PdAl2Sn2 (P-3m1)

PdAl2Sn2 was derived from PdAl2Ge2 (P-3m1; itself made from MgAl2C2 by substitution) by replacing Ge by Sn.

We optimised the atoms and lattice with plane-wave LDA in VASP, keeping the symmetry. For comparison we relaxed it with the machine-learned potential PET-OMat-S.

Computing times, on virtual CPUs of a shared server
Method | k-points | One run
LDA (VASP) | 11×11×6 | 86 s on 1 CPU
PET-OMat-S | n/a | under 1 s on 1 CPU
One run is the wall time to compute the 5-atom cell from scratch, at fixed geometry with those k-points, plus any analysis of its bands, orbitals and charges, which differs between methods.

A machine-learned potential finds that this structure, once disturbed, distorts and gains at least 94 meV per atom. The density of states is a broadened average over interpolated bands, and can be 20% or more from the value at the Fermi level itself.

{"space_group": "P-3m1 (No. 164)", "abc_angstrom": [4.191, 4.191, 6.73], "angles": [90, 90, 120], "sites": [["Al", "2d", 0.6667, 0.3333, 0.1194], ["Sn", "2d", 0.3333, 0.6667, 0.3596], ["Pd", "1a", 0, 0, 0]]}

Property | Method and value
Formation energy (eV/atom) | LDA gives −0.185, PET-OMat-S gives −0.185
Volume per atom (Å³) | LDA gives 20.47, PET-OMat-S gives 21.80
Bulk modulus (GPa) | PET-OMat-S gives 63
Density of states at E_F (states/eV per atom) | LDA gives 0.42

It has no band gap in LDA. LAK in the program VASP has no result, as it relaxes the parent to another structure.

At 0 K, PET-OMat-S finds it unstable, with imaginary vibration in a supercell of 40 atoms (down to 62i cm⁻¹).